Relaxed structures: KBiSe2

Films of KBiSe2 with (11-20) faces were cut to different thicknesses. Each has the bulk's composition, and bare surfaces. Indices refer to the conventional cell of the ordered crystal (R3m). The in-plane lattice was held at the bulk's, and all atoms relaxed.

The (11-20) surface of KBiSe2 (R3m), 4.2 Å film, relaxed in HSE06 (VASP):
8
Lattice="8.2385 0.0096 0 -2.2012 7.0255 0 0 0 15.1074" pbc="T T F"
K -1.11 3.596 6.509
Se 0.302 6.479 6.625
Se 4.196 5.137 6.651
Bi 3.336 2.325 6.819
Bi 2.236 5.838 8.289
Se 5.296 1.624 8.457
Se 1.403 2.966 8.483
K -0.01 0.083 8.599

The (11-20) surface of KBiSe2 (R3m), 4.2 Å film, relaxed in PBEsol (GPAW):
8
Lattice="8.1411 0.0006 0 -2.1828 6.9666 0 0 0 15.1074" pbc="T T F"
K -1.1 3.55 6.496
Se 4.175 5.102 6.642
Se 0.255 6.425 6.621
Bi 3.295 2.3 6.822
Bi 2.203 5.783 8.285
Se 5.266 1.619 8.466
Se 1.347 2.942 8.486
K -0.008 0.067 8.611

The (11-20) surface of KBiSe2 (R3m), 4.2 Å film, relaxed in r2SCAN (VASP):
8
Lattice="8.2183 -0.0037 0 -2.2072 7.0445 0 0 0 15.1074" pbc="T T F"
K -1.119 3.598 6.469
Se 0.269 6.494 6.638
Se 4.2 5.152 6.65
Bi 3.329 2.321 6.814
Bi 2.226 5.843 8.293
Se 5.303 1.63 8.457
Se 1.373 2.971 8.47
K -0.015 0.076 8.639

The (11-20) surface of KBiSe2 (R3m), 6.3 Å film, relaxed in HSE06 (VASP):
12
Lattice="8.2385 0.0096 0 -2.2012 7.0255 0 0 0 17.2149" pbc="T T F"
K -0.962 3.635 6.111
Se 4.302 4.906 6.199
Se 0.255 6.474 6.575
Bi 3.394 2.557 6.695
Se 5.257 1.812 8.607
Se 1.376 3.026 8.607
Bi 1.86 5.95 8.607
K 5.939 6.69 8.607
Bi 3.394 2.557 10.52
Se 0.255 6.474 10.64
Se 4.302 4.906 11.015
K -0.962 3.635 11.104

The (11-20) surface of KBiSe2 (R3m), 6.3 Å film, relaxed in PBEsol (GPAW):
12
Lattice="8.1411 0.0006 0 -2.1828 6.9666 0 0 0 17.2149" pbc="T T F"
K -1.011 3.654 6.194
Se 4.192 4.902 6.397
Se 0.306 6.45 6.563
Bi 3.315 2.451 6.715
Se 5.226 1.716 8.607
Se 1.273 2.945 8.607
Bi 1.961 5.84 8.607
K 5.956 6.715 8.607
Bi 3.315 2.451 10.5
Se 0.306 6.45 10.652
Se 4.192 4.902 10.818
K -1.011 3.654 11.021

The (11-20) surface of KBiSe2 (R3m), 6.3 Å film, relaxed in r2SCAN (VASP):
12
Lattice="8.2183 -0.0037 0 -2.2072 7.0445 0 0 0 17.2149" pbc="T T F"
K -0.963 3.619 6.155
Se 4.286 4.929 6.224
Se 0.232 6.494 6.562
Bi 3.388 2.554 6.683
Se 5.273 1.796 8.607
Se 1.348 3.007 8.607
Bi 1.841 5.958 8.607
K 5.909 6.738 8.607
Bi 3.388 2.554 10.532
Se 0.232 6.494 10.653
Se 4.286 4.929 10.991
K -0.963 3.619 11.06

The (11-20) surface of KBiSe2 (R3m), 8.4 Å film, relaxed in HSE06 (VASP):
16
Lattice="8.2385 0.0096 0 -2.2012 7.0255 0 0 0 19.3223" pbc="T T F"
K -1.083 3.645 6.249
Se 4.172 5.085 6.48
Se 0.322 6.504 6.476
Bi 3.323 2.375 6.728
Bi 2.217 5.86 8.233
Se 5.332 1.676 8.338
Se 1.362 2.981 8.448
K 6.041 6.957 8.487
K 7.142 3.445 10.835
Se 0.262 6.494 10.874
Se 4.232 5.189 10.984
Bi 3.317 2.347 11.09
Bi 2.223 5.888 12.594
Se 5.273 1.573 12.842
Se 1.422 2.991 12.847
K 0.018 0.132 13.073

The (11-20) surface of KBiSe2 (R3m), 8.4 Å film, relaxed in PBEsol (GPAW):
16
Lattice="8.1411 0.0006 0 -2.1828 6.9666 0 0 0 19.3223" pbc="T T F"
K -1.078 3.619 6.333
Se 4.142 5.041 6.518
Se 0.299 6.458 6.514
Bi 3.281 2.33 6.79
Bi 2.194 5.796 8.313
Se 5.285 1.665 8.446
Se 1.316 2.949 8.535
K 5.953 6.898 8.492
K 7.044 3.415 10.83
Se 0.225 6.432 10.788
Se 4.194 5.148 10.876
Bi 3.286 2.312 11.01
Bi 2.189 5.813 12.532
Se 5.234 1.557 12.804
Se 1.39 2.975 12.808
K 0.013 0.136 12.989

The (11-20) surface of KBiSe2 (R3m), 8.4 Å film, relaxed in r2SCAN (VASP):
16
Lattice="8.2183 -0.0037 0 -2.2072 7.0445 0 0 0 19.3223" pbc="T T F"
K -1.087 3.65 6.237
Se 4.176 5.096 6.489
Se 0.291 6.524 6.486
Bi 3.314 2.368 6.734
Bi 2.205 5.866 8.245
Se 5.337 1.676 8.356
Se 1.334 2.983 8.457
K 6.007 6.963 8.524
K 7.111 3.44 10.799
Se 0.23 6.505 10.866
Se 4.233 5.199 10.966
Bi 3.308 2.344 11.078
Bi 2.21 5.89 12.588
Se 5.28 1.574 12.833
Se 1.394 3.002 12.836
K 0.017 0.127 13.085
